Relaxed structures: Cd3S2Se

In Cd3S2Se, every Cd atom was replaced by Zn or Hg. Each began in the structure of Cd3S2Se, and the atoms and the lattice relaxed within its symmetry.

Cd3S2Se (Immm), relaxed in LDA (VASP):
{"group": "Immm", "cell": {"a": 3.828, "b": 5.448, "c": 11.544}, "sites": [["Cd", "2a", 0, 0, 0], ["Cd", "4i", 0, 0, 0.3254], ["S", "4j", 0, 0.5, 0.334], ["Se", "2d", 0, 0.5, 0]]}

Cd3S2Se (Immm), relaxed in vdW-DF3-opt2 (Quantum ESPRESSO):
{"group": "Immm", "cell": {"a": 3.905, "b": 5.549, "c": 11.759}, "sites": [["Cd", "2a", 0, 0, 0], ["Cd", "4i", 0, 0, 0.3254], ["S", "4j", 0, 0.5, 0.3338], ["Se", "2d", 0, 0.5, 0]]}

Zn3S2Se (Immm), unstable to distortion according to a learned potential, relaxed in PBEsol (our DFT code):
{"group": "Immm", "cell": {"a": 3.582, "b": 5.13, "c": 10.862}, "sites": [["S", "4j", 0, 0.5, 0.3335], ["Se", "2d", 0, 0.5, 0], ["Zn", "2a", 0, 0, 0], ["Zn", "4i", 0, 0, 0.3223]]}

Zn3S2Se (Immm), unstable to distortion according to a learned potential, relaxed in vdW-DF3-opt2 (Quantum ESPRESSO):
{"group": "Immm", "cell": {"a": 3.609, "b": 5.177, "c": 10.956}, "sites": [["S", "4j", 0, 0.5, "1/3"], ["Se", "2d", 0, 0.5, 0], ["Zn", "2a", 0, 0, 0], ["Zn", "4i", 0, 0, 0.3223]]}

Zn3S2Se (Immm), unstable to distortion according to a learned potential, relaxed in r2SCAN (our DFT code):
{"group": "Immm", "cell": {"a": 3.629, "b": 5.161, "c": 10.937}, "sites": [["S", "4j", 0, 0.5, 0.3329], ["Se", "2d", 0, 0.5, 0], ["Zn", "2a", 0, 0, 0], ["Zn", "4i", 0, 0, 0.3232]]}

Zn3S2Se (Immm), unstable to distortion according to a learned potential, relaxed in HSE06 (our DFT code):
{"group": "Immm", "cell": {"a": 3.649, "b": 5.169, "c": 10.962}, "sites": [["S", "4j", 0, 0.5, 0.3329], ["Se", "2d", 0, 0.5, 0], ["Zn", "2a", 0, 0, 0], ["Zn", "4i", 0, 0, 0.3235]]}

Zn3S2Se (Immm), unstable to distortion according to a learned potential, relaxed in LDA (SIESTA):
{"group": "Immm", "cell": {"a": 3.547, "b": 5.07, "c": 10.745}, "sites": [["S", "4j", 0, 0.5, 0.3338], ["Se", "2d", 0, 0.5, 0], ["Zn", "2a", 0, 0, 0], ["Zn", "4i", 0, 0, 0.3221]]}

Hg3S2Se (Immm), unstable to distortion according to a learned potential, relaxed in LDA (VASP):
{"group": "Immm", "cell": {"a": 3.862, "b": 5.532, "c": 11.632}, "sites": [["Hg", "2a", 0, 0, 0], ["Hg", "4i", 0, 0, 0.3261], ["S", "4j", 0, 0.5, 0.3329], ["Se", "2d", 0, 0.5, 0]]}

Hg3S2Se (Immm), unstable to distortion according to a learned potential, relaxed in vdW-DF3-opt2 (Quantum ESPRESSO):
{"group": "Immm", "cell": {"a": 3.937, "b": 5.651, "c": 11.855}, "sites": [["Hg", "2a", 0, 0, 0], ["Hg", "4i", 0, 0, 0.326], ["S", "4j", 0, 0.5, 0.3326], ["Se", "2d", 0, 0.5, 0]]}

Hg3S2Se (Immm), unstable to distortion according to a learned potential, relaxed in r2SCAN (our DFT code):
{"group": "Immm", "cell": {"a": 3.928, "b": 5.66, "c": 11.825}, "sites": [["Hg", "2a", 0, 0, 0], ["Hg", "4i", 0, 0, 0.3258], ["S", "4j", 0, 0.5, 0.3325], ["Se", "2d", 0, 0.5, 0]]}

Hg3S2Se (Immm), unstable to distortion according to a learned potential, relaxed in HSE06 (our DFT code):
{"group": "Immm", "cell": {"a": 3.873, "b": 5.774, "c": 11.715}, "sites": [["Hg", "2a", 0, 0, 0], ["Hg", "4i", 0, 0, 0.3254], ["S", "4j", 0, 0.5, 0.3326], ["Se", "2d", 0, 0.5, 0]]}

Hg3S2Se (Immm), held on the lattice of Cd3S2Se, relaxed in PBEsol (our DFT code):
{"group": "Immm", "cell": {"a": 3.862, "b": 5.486, "c": 11.625}, "sites": [["Hg", "2a", 0, 0, 0], ["Hg", "4i", 0, 0, 0.326], ["S", "4j", 0, 0.5, 0.333], ["Se", "2d", 0, 0.5, 0]]}

Hg3S2Se (Immm), held on the lattice of Cd3S2Se, relaxed in vdW-DF3-opt2 (Quantum ESPRESSO):
{"group": "Immm", "cell": {"a": 3.906, "b": 5.549, "c": 11.76}, "sites": [["Hg", "2a", 0, 0, 0], ["Hg", "4i", 0, 0, 0.3261], ["S", "4j", 0, 0.5, 0.3329], ["Se", "2d", 0, 0.5, 0]]}

Hg3S2Se (Immm), held on the lattice of Cd3S2Se, relaxed in r2SCAN (our DFT code):
{"group": "Immm", "cell": {"a": 3.908, "b": 5.538, "c": 11.736}, "sites": [["Hg", "2a", 0, 0, 0], ["Hg", "4i", 0, 0, 0.326], ["S", "4j", 0, 0.5, 0.3328], ["Se", "2d", 0, 0.5, 0]]}

Hg3S2Se (Immm), held on the lattice of Cd3S2Se, relaxed in HSE06 (our DFT code):
{"group": "Immm", "cell": {"a": 3.909, "b": 5.539, "c": 11.738}, "sites": [["Hg", "2a", 0, 0, 0], ["Hg", "4i", 0, 0, 0.3255], ["S", "4j", 0, 0.5, 0.3328], ["Se", "2d", 0, 0.5, 0]]}

Hg3S2Se (Immm), held on the lattice of Cd3S2Se, relaxed in LDA (SIESTA):
{"group": "Immm", "cell": {"a": 3.822, "b": 5.424, "c": 11.498}, "sites": [["Hg", "2a", 0, 0, 0], ["Hg", "4i", 0, 0, 0.3246], ["S", "4j", 0, 0.5, 0.3346], ["Se", "2d", 0, 0.5, 0]]}
